Relaxed structures: Li2CuPS4

In Li2CuPS4, every Li atom was replaced by Na or Ag. Each began in the structure of Li2CuPS4, and the atoms and the lattice relaxed within its symmetry.

Li2CuPS4 (I-42m), relaxed in PBEsol (GPAW):
{"group": "I-42m", "cell": {"a": 5.133, "c": 11.036}, "sites": [["Cu", "2a", 0, 0, 0], ["Li", "4d", 0, 0.5, 0.25], ["P", "2b", 0, 0, 0.5], ["S", "8i", 0.2306, 0.2306, 0.6105]]}

Li2CuPS4 (I-42m), relaxed in rVV10+U (VASP):
{"group": "I-42m", "cell": {"a": 5.277, "c": 10.747}, "sites": [["Cu", "2a", 0, 0, 0], ["Li", "4d", 0, 0.5, 0.25], ["P", "2b", 0, 0, 0.5], ["S", "8i", 0.2256, 0.2256, 0.6142]]}

Li2CuPS4 (I-42m), relaxed in SOGGA11 (VASP):
{"group": "I-42m", "cell": {"a": 5.16, "c": 10.768}, "sites": [["Cu", "2a", 0, 0, 0], ["Li", "4d", 0, 0.5, 0.25], ["P", "2b", 0, 0, 0.5], ["S", "8i", 0.2271, 0.2271, 0.6144]]}

Li2CuPS4 (I-42m), relaxed in vdW-DF-cx (SIESTA):
{"group": "I-42m", "cell": {"a": 5.199, "c": 11.009}, "sites": [["Cu", "2a", 0, 0, 0], ["Li", "4d", 0, 0.5, 0.25], ["P", "2b", 0, 0, 0.5], ["S", "8i", 0.2307, 0.2307, 0.6126]]}

Na2CuPS4 (I-42m), unstable to distortion according to a learned potential, relaxed in PBEsol (GPAW):
{"group": "I-42m", "cell": {"a": 5.184, "c": 12.715}, "sites": [["Cu", "2a", 0, 0, 0], ["Na", "4d", 0, 0.5, 0.25], ["P", "2b", 0, 0, 0.5], ["S", "8i", 0.2292, 0.2292, 0.5951]]}

Na2CuPS4 (I-42m), unstable to distortion according to a learned potential, relaxed in SOGGA11 (VASP):
{"group": "I-42m", "cell": {"a": 5.52, "c": 12.637}, "sites": [["Cu", "2a", 0, 0, 0], ["Na", "4d", 0, 0.5, 0.25], ["P", "2b", 0, 0, 0.5], ["S", "8i", 0.2201, 0.2201, 0.5925]]}

Na2CuPS4 (I-42m), unstable to distortion according to a learned potential, relaxed in vdW-DF-cx (SIESTA):
{"group": "I-42m", "cell": {"a": 5.241, "c": 12.796}, "sites": [["Cu", "2a", 0, 0, 0], ["Na", "4d", 0, 0.5, 0.25], ["P", "2b", 0, 0, 0.5], ["S", "8i", 0.2292, 0.2292, 0.5964]]}

Ag2CuPS4 (I-42m), relaxed in rVV10+U (VASP):
{"group": "I-42m", "cell": {"a": 5.339, "c": 11.687}, "sites": [["Ag", "4d", 0, 0.5, 0.25], ["Cu", "2a", 0, 0, 0], ["P", "2b", 0, 0, 0.5], ["S", "8i", 0.2276, 0.2276, 0.6029]]}

Ag2CuPS4 (I-42m), relaxed in r2SCAN (VASP):
{"group": "I-42m", "cell": {"a": 5.219, "c": 11.707}, "sites": [["Ag", "4d", 0, 0.5, 0.25], ["Cu", "2a", 0, 0, 0], ["P", "2b", 0, 0, 0.5], ["S", "8i", 0.2291, 0.2291, 0.6021]]}

Ag2CuPS4 (I-42m), relaxed in vdW-DF-cx (SIESTA):
{"group": "I-42m", "cell": {"a": 5.219, "c": 11.749}, "sites": [["Ag", "4d", 0, 0.5, 0.25], ["Cu", "2a", 0, 0, 0], ["P", "2b", 0, 0, 0.5], ["S", "8i", 0.2334, 0.2334, 0.6045]]}
